Relaxed structures: Sc3Rh2Pt

The amount of Ti in Sc3Rh2Pt was varied, by putting it in place of one Sc atom (next to 4 Pt and 4 Rh) in cells of 54, 24 and 12 atoms. In each cell the atoms and the lattice relaxed.

Sc3Rh2Pt (P4/mmm), relaxed in OFR2 (VASP) (doubtful: the k-mesh, or the interpolation on it, may be too coarse):
{"group": "P4/mmm", "cell": {"a": 3.215, "c": 9.714}, "sites": [["Pt", "1d", 0.5, 0.5, 0.5], ["Rh", "2h", 0.5, 0.5, 0.1659], ["Sc", "1a", 0, 0, 0], ["Sc", "2g", 0, 0, 0.331]]}

Sc3Rh2Pt (P4/mmm), relaxed in HSE06 (our DFT code) (doubtful: the k-mesh, or the interpolation on it, may be too coarse):
{"group": "P4/mmm", "cell": {"a": 3.209, "c": 9.846}, "sites": [["Pt", "1d", 0.5, 0.5, 0.5], ["Rh", "2h", 0.5, 0.5, 0.1659], ["Sc", "1a", 0, 0, 0], ["Sc", "2g", 0, 0, 0.3281]]}

Ti substituting for Sc (next to 4 Pt and 4 Rh) in Sc3Rh2Pt (P4/mmm), 3.7% Ti, relaxed in r2SCAN (our DFT code) (doubtful: the k-mesh, or the interpolation on it, may be too coarse):
{"group": "P4mm", "cell": {"a": 9.804, "c": 9.483}, "sites": [["Pt", "1b", 0.5, 0.5, 0.4996], ["Pt", "4d", 0.1607, 0.1607, 0.4956], ["Pt", "4f", 0.1675, 0.5, 0.5005], ["Rh", "1b", 0.5, 0.5, 0.1668], ["Rh", "1b", 0.5, 0.5, 0.8334], ["Rh", "4d", 0.1622, 0.1622, 0.1705], ["Rh", "4d", 0.1669, 0.1669, 0.834], ["Rh", "4f", 0.1666, 0.5, 0.8334], ["Rh", "4f", 0.1672, 0.5, 0.1664], ["Sc", "1a", 0, 0, 0.0009], ["Sc", "1a", 0, 0, 0.6698], ["Sc", "4d", 0.3327, 0.3327, 0.3325], ["Sc", "4d", 0.3328, 0.3328, 0.6674], ["Sc", "4d", 0.3332, 0.3332, 0.0002], ["Sc", "4e", 0, 0.3332, 0.6677], ["Sc", "4e", 0, 0.3333, 0.0002], ["Sc", "4e", 0, 0.3337, 0.3316], ["Ti", "1a", 0, 0, 0.33]]}

Ti substituting for Sc (next to 4 Pt and 4 Rh) in Sc3Rh2Pt (P4/mmm), 3.7% Ti, relaxed in PBEsol (our DFT code) (doubtful: the k-mesh, or the interpolation on it, may be too coarse):
{"group": "P4mm", "cell": {"a": 9.732, "c": 9.405}, "sites": [["Pt", "1b", 0.5, 0.5, 0.4998], ["Pt", "4d", 0.161, 0.161, 0.4958], ["Pt", "4f", 0.1673, 0.5, 0.5004], ["Rh", "1b", 0.5, 0.5, 0.1668], ["Rh", "1b", 0.5, 0.5, 0.8334], ["Rh", "4d", 0.1623, 0.1623, 0.1704], ["Rh", "4d", 0.1668, 0.1668, 0.834], ["Rh", "4f", 0.1667, 0.5, 0.8335], ["Rh", "4f", 0.1672, 0.5, 0.1663], ["Sc", "1a", 0, 0, 0.0006], ["Sc", "1a", 0, 0, 0.6699], ["Sc", "4d", 0.3327, 0.3327, 0.3322], ["Sc", "4d", 0.3327, 0.3327, 0.6677], ["Sc", "4d", 0.3332, 0.3332, 0.0003], ["Sc", "4e", 0, 0.3332, 0.668], ["Sc", "4e", 0, 0.3333, 0.0002], ["Sc", "4e", 0, 0.3338, 0.3313], ["Ti", "1a", 0, 0, 0.3294]]}

Ti substituting for Sc (next to 4 Pt and 4 Rh) in Sc3Rh2Pt (P4/mmm), 3.7% Ti, relaxed in HSE06 (our DFT code) (doubtful: the k-mesh, or the interpolation on it, may be too coarse):
{"group": "P4mm", "cell": {"a": 9.798, "c": 9.47}, "sites": [["Pt", "1b", 0.5, 0.5, 0.4996], ["Pt", "4d", 0.1603, 0.1603, 0.4951], ["Pt", "4f", 0.1676, 0.5, 0.5005], ["Rh", "1b", 0.5, 0.5, 0.1667], ["Rh", "1b", 0.5, 0.5, 0.8335], ["Rh", "4d", 0.1621, 0.1621, 0.1704], ["Rh", "4d", 0.1668, 0.1668, 0.8341], ["Rh", "4f", 0.1666, 0.5, 0.8336], ["Rh", "4f", 0.1671, 0.5, 0.1663], ["Sc", "1a", 0, 0, 0.0013], ["Sc", "1a", 0, 0, 0.6701], ["Sc", "4d", 0.3327, 0.3327, 0.3325], ["Sc", "4d", 0.3328, 0.3328, 0.6675], ["Sc", "4d", 0.3332, 0.3332, 0.0002], ["Sc", "4e", 0, 0.3333, 0.0001], ["Sc", "4e", 0, 0.3333, 0.6676], ["Sc", "4e", 0, 0.3337, 0.3317], ["Ti", "1a", 0, 0, 0.3306]]}

Ti substituting for Sc (next to 4 Pt and 4 Rh) in Sc3Rh2Pt (P4/mmm), 8.33% Ti, relaxed in r2SCAN (our DFT code) (doubtful: the k-mesh, or the interpolation on it, may be too coarse):
{"group": "I4mm", "cell": {"a": 6.367, "c": 19.89}, "sites": [["Pt", "8c", 0.2432, 0.2432, 0.2477], ["Rh", "8c", 0.2449, 0.2449, 0.0852], ["Rh", "8c", 0.2499, 0.2499, 0.9176], ["Sc", "2a", 0, 0, 0.3363], ["Sc", "2a", 0, 0, 0.5007], ["Sc", "2a", 0, 0, 0.6656], ["Sc", "2a", 0, 0, 0.8346], ["Sc", "2a", 0, 0, 0.9996], ["Sc", "4b", 0, 0.5, 0.0003], ["Sc", "4b", 0, 0.5, 0.1645], ["Sc", "4b", 0, 0.5, 0.3352], ["Ti", "2a", 0, 0, 0.1615]]}

Ti substituting for Sc (next to 4 Pt and 4 Rh) in Sc3Rh2Pt (P4/mmm), 8.33% Ti, relaxed in PBEsol (our DFT code) (doubtful: the k-mesh, or the interpolation on it, may be too coarse):
{"group": "I4mm", "cell": {"a": 6.315, "c": 19.762}, "sites": [["Pt", "8c", 0.2435, 0.2435, 0.2478], ["Rh", "8c", 0.2451, 0.2451, 0.085], ["Rh", "8c", 0.2499, 0.2499, 0.9176], ["Sc", "2a", 0, 0, 0.3365], ["Sc", "2a", 0, 0, 0.5009], ["Sc", "2a", 0, 0, 0.6655], ["Sc", "2a", 0, 0, 0.8346], ["Sc", "2a", 0, 0, 0.9995], ["Sc", "4b", 0, 0.5, 0.0003], ["Sc", "4b", 0, 0.5, 0.1644], ["Sc", "4b", 0, 0.5, 0.3353], ["Ti", "2a", 0, 0, 0.1614]]}

Ti substituting for Sc (next to 4 Pt and 4 Rh) in Sc3Rh2Pt (P4/mmm), 8.33% Ti, relaxed in HSE06 (our DFT code) (doubtful: the k-mesh, or the interpolation on it, may be too coarse):
{"group": "I4mm", "cell": {"a": 6.345, "c": 19.982}, "sites": [["Pt", "8c", 0.2428, 0.2428, 0.2474], ["Rh", "8c", 0.2446, 0.2446, 0.0853], ["Rh", "8c", 0.2499, 0.2499, 0.9176], ["Sc", "2a", 0, 0, 0.3367], ["Sc", "2a", 0, 0, 0.5006], ["Sc", "2a", 0, 0, 0.6652], ["Sc", "2a", 0, 0, 0.8352], ["Sc", "2a", 0, 0, 0.9996], ["Sc", "4b", 0, 0.5, 0.0002], ["Sc", "4b", 0, 0.5, 0.1641], ["Sc", "4b", 0, 0.5, 0.3356], ["Ti", "2a", 0, 0, 0.1613]]}

Ti substituting for Sc (next to 4 Pt and 4 Rh) in Sc3Rh2Pt (P4/mmm), 16.7% Ti, relaxed in r2SCAN (our DFT code) (doubtful: the k-mesh, or the interpolation on it, may be too coarse):
12
Lattice="-3.25 3.25 0 -3.25 -3.25 0 3.25 0 9.4544" pbc="T T T"
Sc 0 0 0.018
Rh -1.625 -1.625 1.644
Rh -1.625 1.625 1.644
Sc -3.25 0 3.12
Ti 0 0 3.123
Pt -1.625 -1.625 4.66
Pt -1.625 1.625 4.66
Sc -3.25 0 6.329
Sc 0 0 6.308
Rh -1.625 -1.625 7.885
Rh -1.625 1.625 7.885
Sc 0 0 9.45

Ti substituting for Sc (next to 4 Pt and 4 Rh) in Sc3Rh2Pt (P4/mmm), 16.7% Ti, relaxed in PBEsol (our DFT code) (doubtful: the k-mesh, or the interpolation on it, may be too coarse):
12
Lattice="-3.2263 3.2263 0 -3.2263 -3.2263 0 3.2263 0 9.3739" pbc="T T T"
Sc 0 0 0.02
Rh -1.613 -1.613 1.624
Rh -1.613 1.613 1.624
Sc -3.226 0 3.092
Ti 0 0 3.094
Pt -1.613 -1.613 4.625
Pt -1.613 1.613 4.625
Sc -3.226 0 6.277
Sc 0 0 6.255
Rh -1.613 -1.613 7.818
Rh -1.613 1.613 7.818
Sc 0 0 9.37

Ti substituting for Sc (next to 4 Pt and 4 Rh) in Sc3Rh2Pt (P4/mmm), 16.7% Ti, relaxed in OFR2 (VASP) (doubtful: the k-mesh, or the interpolation on it, may be too coarse):
12
Lattice="-3.2303 3.2303 0 -3.2303 -3.2303 0 3.2303 0 9.4529" pbc="T T T"
Sc 0 0 0.018
Rh -1.615 -1.615 1.645
Rh -1.615 1.615 1.645
Sc -3.23 0 3.122
Ti 0 0 3.122
Pt -1.615 -1.615 4.658
Pt -1.615 1.615 4.658
Sc -3.23 0 6.326
Sc 0 0 6.306
Rh -1.615 -1.615 7.884
Rh -1.615 1.615 7.884
Sc 0 0 9.451

Ti substituting for Sc (next to 4 Pt and 4 Rh) in Sc3Rh2Pt (P4/mmm), 16.7% Ti, relaxed in HSE06 (our DFT code) (doubtful: the k-mesh, or the interpolation on it, may be too coarse):
12
Lattice="-3.26 3.26 0 -3.26 -3.26 0 3.26 0 9.3679" pbc="T T T"
Sc -3.26 0 -0.001
Sc 0 0 0.018
Rh -1.63 -1.63 1.635
Rh -1.63 1.63 1.635
Sc -3.26 0 3.09
Ti 0 0 3.096
Pt -1.63 -1.63 4.611
Pt -1.63 1.63 4.611
Sc -3.26 0 6.269
Sc 0 0 6.252
Rh -1.63 -1.63 7.811
Rh -1.63 1.63 7.811
